Tetragonal Zr6IrPd from first principles

This crystal was derived from Ti6IrPd (I4/mmm) by replacing Ti by Zr.

We optimised the atoms and lattice with plane-wave r2SCAN in our DFT code, keeping the symmetry. For comparison we relaxed it with the hybrid HSE06 (our DFT code) and PBEsol (our DFT code).

Computing times, on virtual CPUs of a shared AMD EPYC server
Method | k-points | One run
r2SCAN (our DFT code) | 8×8×8 | 62 s on 1 CPU
PBEsol (our DFT code) | 8×8×8 | 43 s on 1 CPU
MS-B86bl (VASP) | 8×8×8 | not given
r2SCAN+SOC (our DFT code) | 8×8×8 | 91 s on 2 CPUs
HSE12s (our DFT code) | 7×7×7 | 40 s on 8 CPUs
HSE06 (our DFT code) | 7×7×7 | 50 s on 8 CPUs
One run is the wall time to compute the 8-atom cell from scratch, at fixed geometry with those k-points, plus any analysis of its bands, orbitals and charges, which differs between methods.

The resistivity is only the part that phonons cause in a perfect, ordered crystal, by the Boltzmann equation with harmonic phonons and no thermal expansion. In tests, half of 74 compounds measured 1.1 to 2 times r2SCAN's value, or 1.2 to 2.1 times PBEsol's, in part from their defects. A quarter measured more, carbides often several times as much, and a few about a third less than was computed. Spin-orbit coupling is left out, and can matter with Ir: in tests with Ta, W, Re, Ir and Pt, leaving it out put the resistivity 4 to 36% low. With a mean free path under about 3 nm a real metal's resistivity begins to saturate. That is left out, and may be why PBEsol puts titanium's and vanadium's about 25% high. Vanadium's is 60% high in r2SCAN, which makes its coupling too strong. The mean over directions is the inverse of the mean conductivity, and is near a polycrystal's value. HSE06 tends to make a metal's bands too wide and its moments too large, so a GGA is often nearer to measurement.

Tetragonal, I4/mmm (No. 139), with a = 4.702 Å, c = 14.844 Å
Zr 4e (0, 0, 0.2494), 8g (0, 1/2, 0.1101)
Pd 2b (0, 0, 1/2)
Ir 2a (0, 0, 0)

Method | Formation energy (eV/atom) | Volume per atom (Å³) | Resistivity from phonons at 300 K (mean over directions), in μΩ cm | Bulk modulus (GPa)
r2SCAN | −0.439 | 20.51 | 58.0 | n/a
HSE06 | −0.458 | 20.45 | n/a | n/a
PBEsol | −0.424 | 19.80 | 46.4 | 128

It has no band gap in r2SCAN, and the states at the Fermi level are mainly Zr d. It has none in HSE12s or HSE06 either.

At 0 K, r2SCAN finds no imaginary vibration in a supercell of 216 atoms.